Relaxed structures: CoSbS

In CoSbS, every Co atom was replaced by Mg, Cu or Zn. Each began in the structure of CoSbS, and the atoms and the lattice relaxed within its symmetry.

CoSbS (Pmn21), relaxed in r2SCAN (our DFT code):
{"group": "Pmn2_1", "cell": {"a": 3.625, "b": 4.844, "c": 5.817}, "sites": [["Co", "2a", 0, 0.22, 0.9996], ["S", "2a", 0, 0.0432, 0.6348], ["Sb", "2a", 0, 0.4637, 0.3733]]}

CoSbS (Pmn21), relaxed in GAM (VASP):
{"group": "Pmn2_1", "cell": {"a": 3.67, "b": 4.892, "c": 5.848}, "sites": [["Co", "2a", 0, 0.2183, 0.9976], ["S", "2a", 0, 0.0458, 0.6331], ["Sb", "2a", 0, 0.4616, 0.377]]}

MgSbS (Pmn21), unstable to distortion according to a learned potential, relaxed in PBEsol (our DFT code):
{"group": "Pmn2_1", "cell": {"a": 3.494, "b": 5.761, "c": 6.719}, "sites": [["Mg", "2a", 0, 0.1714, 0.0022], ["S", "2a", 0, 0.0997, 0.6267], ["Sb", "2a", 0, 0.4196, 0.3788]]}

MgSbS (Pmn21), unstable to distortion according to a learned potential, relaxed in GAM (VASP):
{"group": "Pmn2_1", "cell": {"a": 3.663, "b": 5.885, "c": 6.736}, "sites": [["Mg", "2a", 0, 0.1611, 0.0008], ["S", "2a", 0, 0.0937, 0.622], ["Sb", "2a", 0, 0.4187, 0.385]]}

CuSbS (Pmn21), relaxed in PBEsol (our DFT code):
{"group": "Pmn2_1", "cell": {"a": 3.642, "b": 5.126, "c": 6.091}, "sites": [["Cu", "2a", 0, 0.188, 0.0018], ["S", "2a", 0, 0.0624, 0.627], ["Sb", "2a", 0, 0.4542, 0.3789]]}

CuSbS (Pmn21), relaxed in GAM (VASP):
{"group": "Pmn2_1", "cell": {"a": 3.72, "b": 5.538, "c": 6.262}, "sites": [["Cu", "2a", 0, 0.1661, 0.0014], ["S", "2a", 0, 0.0857, 0.615], ["Sb", "2a", 0, 0.4398, 0.3913]]}

ZnSbS (Pmn21), unstable to distortion according to a learned potential, relaxed in PBEsol (our DFT code) (doubtful: two programs disagree under PBEsol):
{"group": "Pmn2_1", "cell": {"a": 3.402, "b": 7.103, "c": 5.706}, "sites": [["S", "2a", 0, 0.1055, 0.6298], ["Sb", "2a", 0, 0.377, 0.3446], ["Zn", "2a", 0, 0.1108, 0.0333]]}

ZnSbS (Pmn21), unstable to distortion according to a learned potential, relaxed in GAM (VASP):
{"group": "Pmn2_1", "cell": {"a": 3.59, "b": 8.067, "c": 5.835}, "sites": [["S", "2a", 0, 0.0933, 0.621], ["Sb", "2a", 0, 0.3352, 0.3581], ["Zn", "2a", 0, 0.1059, 0.0286]]}

ZnSbS (Pmn21), held on the lattice of CoSbS, relaxed in r2SCAN (our DFT code):
{"group": "Pmn2_1", "cell": {"a": 3.624, "b": 4.844, "c": 5.818}, "sites": [["S", "2a", 0, 0.0761, 0.6255], ["Sb", "2a", 0, 0.4614, 0.3726], ["Zn", "2a", 0, 0.1789, 0.0097]]}

ZnSbS (Pmn21), held on the lattice of CoSbS, relaxed in PBEsol (our DFT code):
{"group": "Pmn2_1", "cell": {"a": 3.581, "b": 4.791, "c": 5.753}, "sites": [["S", "2a", 0, 0.0805, 0.6276], ["Sb", "2a", 0, 0.4702, 0.3669], ["Zn", "2a", 0, 0.1691, 0.0133]]}

ZnSbS (Pmn21), held on the lattice of CoSbS, relaxed in GAM (VASP):
{"group": "Pmn2_1", "cell": {"a": 3.67, "b": 4.893, "c": 5.848}, "sites": [["S", "2a", 0, 0.0864, 0.6217], ["Sb", "2a", 0, 0.467, 0.3726], ["Zn", "2a", 0, 0.1621, 0.0134]]}
